Relaxed structures: Al3Ga2PAs4

Hydrostatic pressure was applied to Al3Ga2PAs4. The atoms and the lattice relaxed at each pressure.

Al3Ga2PAs4 (Imm2), relaxed in HSE06 (our DFT code):
{"group": "Imm2", "cell": {"a": 3.988, "b": 3.989, "c": 28.192}, "sites": [["Al", "2a", 0, 0, 0.1485], ["Al", "2a", 0, 0, 0.5472], ["Al", "2a", 0, 0, 0.75], ["As", "2b", 0, 0.5, 0.1993], ["As", "2b", 0, 0.5, 0.4021], ["As", "2b", 0, 0.5, 0.5978], ["As", "2b", 0, 0.5, 0.8006], ["Ga", "2a", 0, 0, 0.3515], ["Ga", "2a", 0, 0, 0.9527], ["P", "2b", 0, 0.5, 0.0002]]}

Al3Ga2PAs4 (Imm2), relaxed in optB88-vdW (VASP):
{"group": "Imm2", "cell": {"a": 4.019, "b": 4.021, "c": 28.389}, "sites": [["Al", "2a", 0, 0, 0.1484], ["Al", "2a", 0, 0, 0.5472], ["Al", "2a", 0, 0, 0.7498], ["As", "2b", 0, 0.5, 0.1991], ["As", "2b", 0, 0.5, 0.4022], ["As", "2b", 0, 0.5, 0.5978], ["As", "2b", 0, 0.5, 0.8003], ["Ga", "2a", 0, 0, 0.3515], ["Ga", "2a", 0, 0, 0.9531], ["P", "2b", 0, 0.5, 0.0006]]}

Al3Ga2PAs4 (Imm2), relaxed in N12 (VASP):
{"group": "Imm2", "cell": {"a": 3.953, "b": 3.953, "c": 27.919}, "sites": [["Al", "2b", 0, 0.5, 0.1484], ["Al", "2b", 0, 0.5, 0.5472], ["Al", "2b", 0, 0.5, 0.7497], ["As", "2a", 0, 0, 0.1991], ["As", "2a", 0, 0, 0.4023], ["As", "2a", 0, 0, 0.5978], ["As", "2a", 0, 0, 0.8003], ["Ga", "2b", 0, 0.5, 0.3514], ["Ga", "2b", 0, 0.5, 0.9532], ["P", "2a", 0, 0, 0.0007]]}

Al3Ga2PAs4 (Imm2), relaxed in HSE12 (our DFT code):
{"group": "Imm2", "cell": {"a": 3.98, "b": 3.981, "c": 28.151}, "sites": [["Al", "2a", 0, 0, 0.1485], ["Al", "2a", 0, 0, 0.5472], ["Al", "2a", 0, 0, 0.7501], ["As", "2b", 0, 0.5, 0.1993], ["As", "2b", 0, 0.5, 0.4021], ["As", "2b", 0, 0.5, 0.5978], ["As", "2b", 0, 0.5, 0.8007], ["Ga", "2a", 0, 0, 0.3515], ["Ga", "2a", 0, 0, 0.9527], ["P", "2b", 0, 0.5, 0.0001]]}

Al3Ga2PAs4 (Imm2), relaxed in PBEsol+D3 (SIESTA):
{"group": "Imm2", "cell": {"a": 3.984, "b": 3.984, "c": 28.138}, "sites": [["Al", "2b", 0, 0.5, 0.1484], ["Al", "2b", 0, 0.5, 0.5469], ["Al", "2b", 0, 0.5, 0.7501], ["As", "2a", 0, 0, 0.1993], ["As", "2a", 0, 0, 0.4023], ["As", "2a", 0, 0, 0.5976], ["As", "2a", 0, 0, 0.8008], ["Ga", "2b", 0, 0.5, 0.3517], ["Ga", "2b", 0, 0.5, 0.9529], ["P", "2a", 0, 0, 0.0001]]}

Al3Ga2PAs4 (Imm2), at 0.5 GPa, relaxed in HSE06 (our DFT code):
{"group": "Imm2", "cell": {"a": 3.979, "b": 3.98, "c": 28.132}, "sites": [["Al", "2a", 0, 0, 0.1485], ["Al", "2a", 0, 0, 0.5472], ["Al", "2a", 0, 0, 0.75], ["As", "2b", 0, 0.5, 0.1993], ["As", "2b", 0, 0.5, 0.4021], ["As", "2b", 0, 0.5, 0.5978], ["As", "2b", 0, 0.5, 0.8006], ["Ga", "2a", 0, 0, 0.3515], ["Ga", "2a", 0, 0, 0.9527], ["P", "2b", 0, 0.5, 0.0002]]}

Al3Ga2PAs4 (Imm2), at 0.5 GPa, relaxed in PBEsol (our DFT code):
{"group": "Imm2", "cell": {"a": 3.97, "b": 3.971, "c": 28.043}, "sites": [["Al", "2a", 0, 0, 0.1485], ["Al", "2a", 0, 0, 0.5469], ["Al", "2a", 0, 0, 0.7502], ["As", "2b", 0, 0.5, 0.1994], ["As", "2b", 0, 0.5, 0.4021], ["As", "2b", 0, 0.5, 0.5977], ["As", "2b", 0, 0.5, 0.801], ["Ga", "2a", 0, 0, 0.3517], ["Ga", "2a", 0, 0, 0.9527], ["P", "2b", 0, 0.5, 0.9998]]}

Al3Ga2PAs4 (Imm2), at 0.5 GPa, relaxed in r2SCAN (our DFT code):
{"group": "Imm2", "cell": {"a": 3.975, "b": 3.975, "c": 28.082}, "sites": [["Al", "2b", 0, 0.5, 0.1485], ["Al", "2b", 0, 0.5, 0.5471], ["Al", "2b", 0, 0.5, 0.7502], ["As", "2a", 0, 0, 0.1994], ["As", "2a", 0, 0, 0.402], ["As", "2a", 0, 0, 0.5978], ["As", "2a", 0, 0, 0.8008], ["Ga", "2b", 0, 0.5, 0.3516], ["Ga", "2b", 0, 0.5, 0.9526], ["P", "2a", 0, 0, 0]]}

Al3Ga2PAs4 (Imm2), at 0.5 GPa, relaxed in optB88-vdW (VASP):
{"group": "Imm2", "cell": {"a": 4.01, "b": 4.012, "c": 28.321}, "sites": [["Al", "2b", 0, 0.5, 0.1484], ["Al", "2b", 0, 0.5, 0.5472], ["Al", "2b", 0, 0.5, 0.7499], ["As", "2a", 0, 0, 0.1991], ["As", "2a", 0, 0, 0.4022], ["As", "2a", 0, 0, 0.5977], ["As", "2a", 0, 0, 0.8003], ["Ga", "2b", 0, 0.5, 0.3515], ["Ga", "2b", 0, 0.5, 0.9531], ["P", "2a", 0, 0, 0.0006]]}

Al3Ga2PAs4 (Imm2), at 0.5 GPa, relaxed in PBEsol+D3 (SIESTA):
{"group": "Imm2", "cell": {"a": 3.975, "b": 3.976, "c": 28.076}, "sites": [["Al", "2b", 0, 0.5, 0.1484], ["Al", "2b", 0, 0.5, 0.5469], ["Al", "2b", 0, 0.5, 0.7501], ["As", "2a", 0, 0, 0.1993], ["As", "2a", 0, 0, 0.4023], ["As", "2a", 0, 0, 0.5975], ["As", "2a", 0, 0, 0.8008], ["Ga", "2b", 0, 0.5, 0.3517], ["Ga", "2b", 0, 0.5, 0.9529], ["P", "2a", 0, 0, 0.0001]]}

Al3Ga2PAs4 (Imm2), at 1 GPa, relaxed in HSE06 (our DFT code):
{"group": "Imm2", "cell": {"a": 3.971, "b": 3.972, "c": 28.074}, "sites": [["Al", "2a", 0, 0, 0.1485], ["Al", "2a", 0, 0, 0.5472], ["Al", "2a", 0, 0, 0.75], ["As", "2b", 0, 0.5, 0.1993], ["As", "2b", 0, 0.5, 0.4021], ["As", "2b", 0, 0.5, 0.5978], ["As", "2b", 0, 0.5, 0.8006], ["Ga", "2a", 0, 0, 0.3515], ["Ga", "2a", 0, 0, 0.9527], ["P", "2b", 0, 0.5, 0.0002]]}

Al3Ga2PAs4 (Imm2), at 1 GPa, relaxed in PBEsol (our DFT code):
{"group": "Imm2", "cell": {"a": 3.962, "b": 3.962, "c": 27.982}, "sites": [["Al", "2a", 0, 0, 0.1485], ["Al", "2a", 0, 0, 0.5469], ["Al", "2a", 0, 0, 0.7503], ["As", "2b", 0, 0.5, 0.1994], ["As", "2b", 0, 0.5, 0.4021], ["As", "2b", 0, 0.5, 0.5977], ["As", "2b", 0, 0.5, 0.801], ["Ga", "2a", 0, 0, 0.3517], ["Ga", "2a", 0, 0, 0.9527], ["P", "2b", 0, 0.5, 0.9998]]}

Al3Ga2PAs4 (Imm2), at 1 GPa, relaxed in r2SCAN (our DFT code):
{"group": "Imm2", "cell": {"a": 3.966, "b": 3.967, "c": 28.023}, "sites": [["Al", "2a", 0, 0, 0.1485], ["Al", "2a", 0, 0, 0.5471], ["Al", "2a", 0, 0, 0.7502], ["As", "2b", 0, 0.5, 0.1994], ["As", "2b", 0, 0.5, 0.402], ["As", "2b", 0, 0.5, 0.5978], ["As", "2b", 0, 0.5, 0.8008], ["Ga", "2a", 0, 0, 0.3516], ["Ga", "2a", 0, 0, 0.9526], ["P", "2b", 0, 0.5, 0]]}

Al3Ga2PAs4 (Imm2), at 1 GPa, relaxed in optB88-vdW (VASP):
{"group": "Imm2", "cell": {"a": 4.0, "b": 4.002, "c": 28.255}, "sites": [["Al", "2a", 0, 0, 0.1484], ["Al", "2a", 0, 0, 0.5472], ["Al", "2a", 0, 0, 0.7499], ["As", "2b", 0, 0.5, 0.1991], ["As", "2b", 0, 0.5, 0.4022], ["As", "2b", 0, 0.5, 0.5977], ["As", "2b", 0, 0.5, 0.8004], ["Ga", "2a", 0, 0, 0.3515], ["Ga", "2a", 0, 0, 0.9531], ["P", "2b", 0, 0.5, 0.0006]]}

Al3Ga2PAs4 (Imm2), at 1 GPa, relaxed in PBEsol+D3 (SIESTA):
{"group": "Imm2", "cell": {"a": 3.967, "b": 3.967, "c": 28.016}, "sites": [["Al", "2a", 0, 0, 0.1484], ["Al", "2a", 0, 0, 0.5468], ["Al", "2a", 0, 0, 0.7501], ["As", "2b", 0, 0.5, 0.1993], ["As", "2b", 0, 0.5, 0.4023], ["As", "2b", 0, 0.5, 0.5975], ["As", "2b", 0, 0.5, 0.8008], ["Ga", "2a", 0, 0, 0.3517], ["Ga", "2a", 0, 0, 0.9529], ["P", "2b", 0, 0.5, 0.0001]]}

Al3Ga2PAs4 (Imm2), at 2 GPa, relaxed in HSE06 (our DFT code):
{"group": "Imm2", "cell": {"a": 3.956, "b": 3.956, "c": 27.961}, "sites": [["Al", "2a", 0, 0, 0.1485], ["Al", "2a", 0, 0, 0.5472], ["Al", "2a", 0, 0, 0.75], ["As", "2b", 0, 0.5, 0.1993], ["As", "2b", 0, 0.5, 0.4021], ["As", "2b", 0, 0.5, 0.5978], ["As", "2b", 0, 0.5, 0.8007], ["Ga", "2a", 0, 0, 0.3515], ["Ga", "2a", 0, 0, 0.9528], ["P", "2b", 0, 0.5, 0.0002]]}

Al3Ga2PAs4 (Imm2), at 2 GPa, relaxed in PBEsol (our DFT code):
{"group": "Imm2", "cell": {"a": 3.946, "b": 3.946, "c": 27.865}, "sites": [["Al", "2a", 0, 0, 0.1485], ["Al", "2a", 0, 0, 0.5469], ["Al", "2a", 0, 0, 0.7503], ["As", "2b", 0, 0.5, 0.1994], ["As", "2b", 0, 0.5, 0.4021], ["As", "2b", 0, 0.5, 0.5977], ["As", "2b", 0, 0.5, 0.801], ["Ga", "2a", 0, 0, 0.3517], ["Ga", "2a", 0, 0, 0.9527], ["P", "2b", 0, 0.5, 0.9998]]}

Al3Ga2PAs4 (Imm2), at 2 GPa, relaxed in r2SCAN (our DFT code):
{"group": "Imm2", "cell": {"a": 3.951, "b": 3.951, "c": 27.911}, "sites": [["Al", "2a", 0, 0, 0.1485], ["Al", "2a", 0, 0, 0.5471], ["Al", "2a", 0, 0, 0.7502], ["As", "2b", 0, 0.5, 0.1994], ["As", "2b", 0, 0.5, 0.402], ["As", "2b", 0, 0.5, 0.5978], ["As", "2b", 0, 0.5, 0.8008], ["Ga", "2a", 0, 0, 0.3516], ["Ga", "2a", 0, 0, 0.9526], ["P", "2b", 0, 0.5, 0]]}

Al3Ga2PAs4 (Imm2), at 2 GPa, relaxed in optB88-vdW (VASP):
{"group": "Imm2", "cell": {"a": 3.983, "b": 3.985, "c": 28.13}, "sites": [["Al", "2a", 0, 0, 0.1484], ["Al", "2a", 0, 0, 0.5471], ["Al", "2a", 0, 0, 0.7499], ["As", "2b", 0, 0.5, 0.1992], ["As", "2b", 0, 0.5, 0.4022], ["As", "2b", 0, 0.5, 0.5977], ["As", "2b", 0, 0.5, 0.8004], ["Ga", "2a", 0, 0, 0.3515], ["Ga", "2a", 0, 0, 0.9531], ["P", "2b", 0, 0.5, 0.0005]]}

Al3Ga2PAs4 (Imm2), at 2 GPa, relaxed in N12 (VASP):
{"group": "Imm2", "cell": {"a": 3.921, "b": 3.921, "c": 27.688}, "sites": [["Al", "2b", 0, 0.5, 0.3516], ["Al", "2b", 0, 0.5, 0.7503], ["Al", "2b", 0, 0.5, 0.9528], ["As", "2a", 0, 0, 0.1998], ["As", "2a", 0, 0, 0.4022], ["As", "2a", 0, 0, 0.5977], ["As", "2a", 0, 0, 0.801], ["Ga", "2b", 0, 0.5, 0.1486], ["Ga", "2b", 0, 0.5, 0.5467], ["P", "2a", 0, 0, 0.9993]]}

Al3Ga2PAs4 (Imm2), at 2 GPa, relaxed in HSE12 (our DFT code):
{"group": "Imm2", "cell": {"a": 3.949, "b": 3.949, "c": 27.927}, "sites": [["Al", "2b", 0, 0.5, 0.1485], ["Al", "2b", 0, 0.5, 0.5471], ["Al", "2b", 0, 0.5, 0.7501], ["As", "2a", 0, 0, 0.1993], ["As", "2a", 0, 0, 0.4021], ["As", "2a", 0, 0, 0.5978], ["As", "2a", 0, 0, 0.8007], ["Ga", "2b", 0, 0.5, 0.3515], ["Ga", "2b", 0, 0.5, 0.9527], ["P", "2a", 0, 0, 0.0001]]}

Al3Ga2PAs4 (Imm2), at 2 GPa, relaxed in PBEsol+D3 (SIESTA):
{"group": "Imm2", "cell": {"a": 3.951, "b": 3.951, "c": 27.901}, "sites": [["Al", "2b", 0, 0.5, 0.1484], ["Al", "2b", 0, 0.5, 0.5468], ["Al", "2b", 0, 0.5, 0.7502], ["As", "2a", 0, 0, 0.1993], ["As", "2a", 0, 0, 0.4023], ["As", "2a", 0, 0, 0.5975], ["As", "2a", 0, 0, 0.8009], ["Ga", "2b", 0, 0.5, 0.3517], ["Ga", "2b", 0, 0.5, 0.953], ["P", "2a", 0, 0, 0]]}
